Relaxed structures: Mo5Si3

The amount of V in Mo5Si3 was varied, by putting it in place of one Mo atom (6-fold site) in cells of 32 and 16 atoms. In each cell the atoms and the lattice relaxed.

Mo5Si3 (I4/mcm), relaxed in r2SCAN+rVV10:
{"group": "I4/mcm", "cell": {"a": 9.628, "c": 4.881}, "sites": [["Mo", "4b", 0, 0.5, 0.25], ["Mo", "16k", 0.0771, 0.224, 0.5], ["Si", "4a", 0, 0, 0.25], ["Si", "8h", 0.1672, 0.3328, 0]]}

Mo5Si3 (I4/mcm), relaxed in HSE06:
{"group": "I4/mcm", "cell": {"a": 9.599, "c": 4.871}, "sites": [["Mo", "4b", 0, 0.5, 0.25], ["Mo", "16k", 0.0771, 0.2246, 0], ["Si", "4a", 0, 0, 0.25], ["Si", "8h", 0.1673, 0.3327, 0.5]]}

Mo5Si3 (I4/mcm), relaxed in HSE12:
{"group": "I4/mcm", "cell": {"a": 9.582, "c": 4.865}, "sites": [["Mo", "4b", 0, 0.5, 0.25], ["Mo", "16k", 0.0773, 0.2245, 0.5], ["Si", "4a", 0, 0, 0.25], ["Si", "8h", 0.1672, 0.3328, 0]]}

V substituting for Mo (6-fold site) in Mo5Si3 (I4/mcm), 5% V, relaxed in r2SCAN:
32
Lattice="-4.8191 -4.8196 2.4319 -4.8191 4.8196 -2.4319 0 -0.001 -9.7295" pbc="T T T"
Mo -7.476 0.749 -9.726
Si -3.227 1.594 -9.695
Mo -5.567 2.657 -9.727
V -4.82 -0.001 -8.513
Si 0.001 -0.001 -8.513
Mo -5.567 -2.659 -7.3
Si -3.227 -1.596 -7.332
Mo -7.476 -0.75 -7.3
Mo -2.166 0.741 -7.298
Si -6.413 1.591 -7.334
Mo -4.077 2.654 -7.301
Mo -4.82 -0.001 -6.12
Mo -4.065 -2.66 -4.866
Si -6.423 -1.608 -4.874
Mo -2.16 -0.755 -4.863
Mo -7.475 0.747 -4.865
Si -3.213 1.604 -4.873
Mo -5.568 2.656 -4.865
Si -4.82 -4.817 -3.649
Mo -4.817 0 -3.649
Si 0.001 0 -3.649
Si -4.82 4.817 -3.648
Mo -5.568 -2.657 -2.432
Si -3.213 -1.604 -2.424
Mo -7.475 -0.748 -2.432
Mo -2.16 0.755 -2.434
Si -6.423 1.607 -2.423
Mo -4.065 2.66 -2.431
Mo -4.82 0 -1.177
Mo -4.077 -2.655 0.004
Si -6.413 -1.592 0.037
Mo -2.166 -0.741 0.001

V substituting for Mo (6-fold site) in Mo5Si3 (I4/mcm), 5% V, relaxed in PBEsol:
32
Lattice="-4.8004 -4.8005 2.4208 -4.8004 4.8005 -2.4208 0 -0.0006 -9.6843" pbc="T T T"
Mo -7.444 0.743 -9.681
Mo -5.543 2.644 -9.682
Si -3.212 1.591 -9.648
V -4.801 -0.001 -8.474
Si 0 -0.001 -8.474
Mo -5.543 -2.645 -7.266
Si -3.212 -1.592 -7.299
Mo -7.444 -0.744 -7.267
Mo -2.16 0.736 -7.264
Si -6.391 1.588 -7.301
Mo -4.064 2.641 -7.268
Mo -4.801 -0.001 -6.093
Si -6.401 -1.604 -4.851
Mo -4.052 -2.645 -4.844
Mo -2.155 -0.749 -4.841
Mo -7.442 0.741 -4.843
Si -3.198 1.6 -4.85
Mo -5.543 2.641 -4.844
Si -4.801 -4.797 -3.632
Si -9.6 0 -3.632
Mo -4.798 0 -3.632
Si -4.801 4.797 -3.631
Mo -5.543 -2.642 -2.419
Si -3.198 -1.6 -2.413
Mo -7.442 -0.742 -2.42
Mo -2.155 0.748 -2.422
Si -6.401 1.603 -2.412
Mo -4.052 2.645 -2.419
Mo -4.801 0 -1.171
Mo -4.064 -2.641 0.004
Si -6.391 -1.588 0.038
Mo -2.16 -0.736 0.001

V substituting for Mo (6-fold site) in Mo5Si3 (I4/mcm), 5% V, relaxed in r2SCAN+rVV10:
32
Lattice="-4.8118 -4.8113 2.4262 -4.8118 4.8113 -2.4262 0 -0.001 -9.7068" pbc="T T T"
Mo -7.464 0.748 -9.703
Si -3.222 1.591 -9.671
Mo -5.559 2.652 -9.705
V -4.812 -0.001 -8.493
Si 0 -0.001 -8.493
Mo -5.559 -2.654 -7.282
Si -3.222 -1.593 -7.316
Mo -7.464 -0.75 -7.284
Mo -2.162 0.74 -7.279
Si -6.404 1.588 -7.317
Mo -4.07 2.649 -7.284
Mo -4.812 -0.001 -6.106
Mo -4.058 -2.655 -4.854
Si -6.414 -1.606 -4.863
Mo -2.157 -0.755 -4.854
Mo -7.464 0.746 -4.852
Si -3.208 1.601 -4.861
Mo -5.56 2.651 -4.855
Si -4.812 -4.809 -3.641
Mo -4.81 0 -3.64
Si 0 0 -3.64
Si -4.812 4.808 -3.64
Mo -5.56 -2.651 -2.426
Si -3.208 -1.602 -2.419
Mo -7.464 -0.747 -2.428
Mo -2.157 0.754 -2.427
Si -6.414 1.605 -2.417
Mo -4.058 2.654 -2.426
Mo -4.812 0.001 -1.174
Mo -4.07 -2.65 0.004
Si -6.404 -1.589 0.037
Mo -2.162 -0.741 -0.001

V substituting for Mo (6-fold site) in Mo5Si3 (I4/mcm), 5% V, relaxed in HSE06:
32
Lattice="-4.7967 -4.7979 2.4211 -4.7967 4.7979 -2.4211 0 -0.0012 -9.6866" pbc="T T T"
Mo -7.437 0.75 -9.683
Si -3.215 1.584 -9.652
Mo -5.545 2.639 -9.684
V -4.798 -0.001 -8.476
Si 0.001 -0.001 -8.476
Mo -5.545 -2.641 -7.267
Si -3.215 -1.586 -7.3
Mo -7.437 -0.752 -7.268
Mo -2.161 0.739 -7.265
Si -6.382 1.582 -7.302
Mo -4.056 2.636 -7.269
Mo -4.797 -0.001 -6.093
Si -6.393 -1.6 -4.852
Si -3.198 1.596 -4.852
Mo -4.043 -2.644 -4.845
Mo -2.154 -0.756 -4.841
Mo -7.435 0.745 -4.843
Mo -5.544 2.64 -4.843
Si -4.797 -4.797 -3.633
Mo -4.794 0 -3.632
Si 0.001 0 -3.632
Si -4.797 4.796 -3.632
Mo -5.544 -2.64 -2.422
Si -3.198 -1.597 -2.413
Mo -7.435 -0.746 -2.422
Mo -2.154 0.755 -2.424
Si -6.393 1.599 -2.413
Mo -4.043 2.643 -2.42
Mo -4.797 0 -1.172
Mo -4.056 -2.637 0.004
Si -6.382 -1.583 0.037
Mo -2.161 -0.74 0

V substituting for Mo (6-fold site) in Mo5Si3 (I4/mcm), 5% V, relaxed in HSE12:
32
Lattice="-4.7883 -4.7894 2.4173 -4.7883 4.7894 -2.4173 0 -0.0015 -9.6722" pbc="T T T"
Mo -7.425 0.75 -9.669
Mo -5.537 2.635 -9.67
Si -3.211 1.58 -9.637
V -4.79 -0.001 -8.463
Si 0.001 -0.001 -8.463
Mo -5.537 -2.638 -7.256
Si -3.211 -1.582 -7.29
Mo -7.425 -0.753 -7.258
Mo -2.156 0.738 -7.254
Si -6.369 1.578 -7.291
Mo -4.047 2.632 -7.258
Mo -4.789 -0.001 -6.084
Si -0.001 0.001 -6.045
Mo -4.034 -2.641 -4.837
Si -6.381 -1.597 -4.844
Mo -2.149 -0.757 -4.834
Mo -7.423 0.744 -4.836
Si -3.193 1.593 -4.845
Mo -5.536 2.636 -4.835
Si -9.576 -0.001 -3.627
Mo -4.785 -0.001 -3.627
Mo -5.536 -2.638 -2.419
Si -3.193 -1.594 -2.41
Mo -7.423 -0.745 -2.419
Mo -2.149 0.756 -2.42
Si -6.381 1.596 -2.41
Mo -4.034 2.64 -2.417
Mo -4.789 0 -1.17
Si -0.001 -0.002 -1.209
Mo -4.047 -2.633 0.004
Si -6.369 -1.579 0.037
Mo -2.156 -0.74 0

V substituting for Mo (6-fold site) in Mo5Si3 (I4/mcm), 10% V, relaxed in r2SCAN:
{"group": "I-42m", "cell": {"a": 9.631, "c": 4.842}, "sites": [["Mo", "2b", 0, 0, 0.5], ["Mo", "16j", 0.0782, 0.2752, 0.7504], ["Si", "4c", 0, 0.5, 0], ["Si", "8i", 0.1647, 0.1647, 0.2444], ["V", "2a", 0, 0, 0]]}

V substituting for Mo (6-fold site) in Mo5Si3 (I4/mcm), 10% V, relaxed in PBEsol:
{"group": "I-42m", "cell": {"a": 9.595, "c": 4.818}, "sites": [["Mo", "2b", 0, 0, 0.5], ["Mo", "16j", 0.0779, 0.2749, 0.2498], ["Si", "4c", 0, 0.5, 0], ["Si", "8i", 0.165, 0.165, 0.7559], ["V", "2a", 0, 0, 0]]}

V substituting for Mo (6-fold site) in Mo5Si3 (I4/mcm), 10% V, relaxed in r2SCAN+rVV10:
{"group": "I-42m", "cell": {"a": 9.613, "c": 4.833}, "sites": [["Mo", "2b", 0, 0, 0.5], ["Mo", "16j", 0.0781, 0.2752, 0.7503], ["Si", "4c", 0, 0.5, 0], ["Si", "8i", 0.1648, 0.1648, 0.2443], ["V", "2a", 0, 0, 0]]}

V substituting for Mo (6-fold site) in Mo5Si3 (I4/mcm), 10% V, relaxed in HSE06:
{"group": "I-42m", "cell": {"a": 9.587, "c": 4.822}, "sites": [["Mo", "2b", 0, 0, 0.5], ["Mo", "16j", 0.0787, 0.2745, 0.7504], ["Si", "4c", 0, 0.5, 0], ["Si", "8i", 0.1644, 0.1644, 0.2443], ["V", "2a", 0, 0, 0]]}

V substituting for Mo (6-fold site) in Mo5Si3 (I4/mcm), 10% V, relaxed in HSE12:
{"group": "I-42m", "cell": {"a": 9.569, "c": 4.816}, "sites": [["Mo", "2b", 0, 0, 0.5], ["Mo", "16j", 0.0788, 0.2745, 0.2495], ["Si", "4c", 0, 0.5, 0], ["Si", "8i", 0.1642, 0.1642, 0.7558], ["V", "2a", 0, 0, 0]]}
